Relaxed structures: Ti2InN

In Ti2InN, every Ti atom was replaced by Zr or Sn. Each began in the structure of Ti2InN, and the atoms and the lattice relaxed within its symmetry.

Zr2InN (P63/mmc), relaxed in PBEsol (GPAW):
{"group": "P6_3/mmc", "cell": {"a": 3.257, "c": 14.774}, "sites": [["In", "2c", "1/3", "2/3", 0.25], ["N", "2a", 0, 0, 0], ["Zr", "4f", "1/3", "2/3", 0.5837]]}

Sn2InN (P63/mmc), held on the lattice of Ti2InN, relaxed in PBEsol (GPAW):
{"group": "P6_3/mmc", "cell": {"a": 3.054, "c": 13.896}, "sites": [["In", "2c", "1/3", "2/3", 0.25], ["N", "2a", 0, 0, 0], ["Sn", "4f", "1/3", "2/3", 0.5967]]}
